Computed properties of Fe3Co2Pd (P-3m1)

The starting structure is that of CoFe (Pm-3m), with 1/3 of the Co replaced by Pd in one ordered arrangement.

PBEsol: plane-wave DFT (GPAW), gave the structure
MACE-MPA-0: machine-learned potential, relaxed for itself
r2SCAN: meta-GGA DFT (VASP), at the PBEsol geometry

Computing times, on virtual CPUs of a shared server
Method | k-points | One run
PBEsol (GPAW) | 11×11×8 | 3.1 min on 8 CPUs
r2SCAN (VASP) | 11×11×8 | not given
MACE-MPA-0 | n/a | under 1 s on 1 CPU
One run is the wall time to compute the 6-atom cell from scratch, at fixed geometry with those k-points, plus any analysis of its bands, orbitals and charges, which differs between methods.

A machine-learned potential finds that this structure, once disturbed, distorts and gains at least 11 meV per atom. The density of states is a broadened average over interpolated bands, and can be 20% or more from the value at the Fermi level itself. The spins were started parallel, and another order may lie lower.

The crystal is trigonal (P-3m1). Its primitive cell in JSON:
{"lattice_angstrom": [[4.0504, 0.0, 0.0], [-2.0252, 3.5078, 0.0], [0.0, 0.0, 5.0378]], "species": ["Fe", "Fe", "Fe", "Co", "Co", "Pd"], "fractional": [[0.0, 0.0, 0.0], [0.6667, 0.3333, 0.2996], [0.3333, 0.6667, 0.7004], [0.3333, 0.6667, 0.1753], [0.6667, 0.3333, 0.8247], [0.0, 0.0, 0.5]]}

At 0 K, MACE-MPA-0 finds no imaginary vibration in a supercell of 48 atoms. In PBEsol it is unstable against its elements.

Property | Method and value
Formation energy (eV/atom) | PBEsol gives 0.068, MACE-MPA-0 gives 0.026
Spin moment per atom (μB) | PBEsol gives 2.02, r2SCAN gives 2.19
Volume per atom (Å³) | PBEsol gives 11.93, MACE-MPA-0 gives 12.50
Bulk modulus (GPa) | MACE-MPA-0 gives 190
Density of states at E_F (states/eV per atom) | PBEsol gives 1.06, r2SCAN gives 0.96

It has no band gap in PBEsol, and the states at the Fermi level are mainly Fe d.